Crystal record: Co8Ni2Pt (C2/m)

Co8Ni2Pt was derived from Co8Ni3 (C2/m) by replacing 33.3% of the Ni by Pt in an ordered pattern.

Method
Structure relaxed by r2SCAN in our DFT code. Also run on that structure: the hybrid HSE06 (our DFT code). Relaxed separately: PBEsol (our DFT code).

Computing times, on virtual CPUs of a shared AMD EPYC server
Method | k-points | One run
r2SCAN (our DFT code) | 10×10×4 | 88 s on 6 CPUs
r2SCAN (VASP) | 10×10×4 | not given
PBEsol (our DFT code) | 10×10×4 | 3.1 min on 4 CPUs
r2SCAN+rVV10 (our DFT code) | 10×10×4 | 2 min on 2 CPUs
HSE06 (our DFT code) | 10×10×4 | 2.9 min on 16 CPUs
PBEsol+DMFT (w2dynamics) | 10×10×4 | not given
One run is the wall time to compute the 11-atom cell from scratch, at fixed geometry with those k-points, plus any analysis of its bands, orbitals and charges, which differs between methods. DMFT's k-points and times are for primitive cells, which can have fewer atoms, and one run covers its bands and all the iterations of its loop.

r2SCAN tends to overstate a metal's moments. HSE06 tends to make a metal's bands too wide and its moments too large, so a GGA is often nearer to measurement. The density of states is a broadened average over interpolated bands, and can be 20% or more from the value at the Fermi level itself. Bulk Co8Ni2Pt was computed with parallel spins. At its relaxed geometry under PBEsol, the lower of two antiparallel starts ends about 35 meV per magnetic atom higher, and no other order was tried. A review of the runs doubts the formation energy from HSE06 (our DFT code), as the result may owe much to the strain of another method's geometry.

Structure
The crystal is monoclinic (C2/m). Its primitive cell in POSCAR format:
Co8Ni2Pt
1.0
3.9586 -1.7944 0.0126
3.9586 1.7944 0.0126
-2.4015 0 8.6707
Co Pt Ni
8 1 2
Direct
0.1824 0.1824 0.2832
0.8176 0.8176 0.7168
0.2698 0.2698 0.8984
0.7302 0.7302 0.1016
0.3654 0.3654 0.5462
0.6346 0.6346 0.4538
0.4482 0.4482 0.1902
0.5518 0.5518 0.8098
0 0 0
0.0915 0.0915 0.6306
0.9085 0.9085 0.3694

Properties
Formation energy (eV/atom): r2SCAN gives −0.038, PBEsol gives −0.005
Spin moment per atom (μB): r2SCAN gives 1.52, HSE06 gives 1.62, PBEsol gives 1.36
Volume per atom (Å³): r2SCAN gives 11.21, PBEsol gives 10.90
Density of states within 0.4 eV of E_F (states/eV per atom): r2SCAN gives 0.85, HSE06 gives 0.36, PBEsol gives 1.11

It has no band gap in r2SCAN, and the states at the Fermi level are mainly Co d. It has none in HSE06 either. Dynamical mean-field theory (PBEsol+DMFT in w2dynamics; U = 7.3 eV and J = 0.88 eV on Co d; U = 8.5 eV and J = 0.93 eV on Ni d) describes the paramagnet at 600 K. Such results depend on U and J. The paramagnet is a metal whose quasiparticles are damped, so its mass enhancement is rough. It has a mass enhancement of 2.6 and unscreened d moments of up to 1.0 μB.

Stability
At 0 K, the machine-learned potential PET-OMat-S finds no imaginary vibration in a supercell of 44 atoms. Its r2SCAN energy of mixing from Co8Ni3 and Co8Pt3 in the C2/m structure is +7 meV/atom.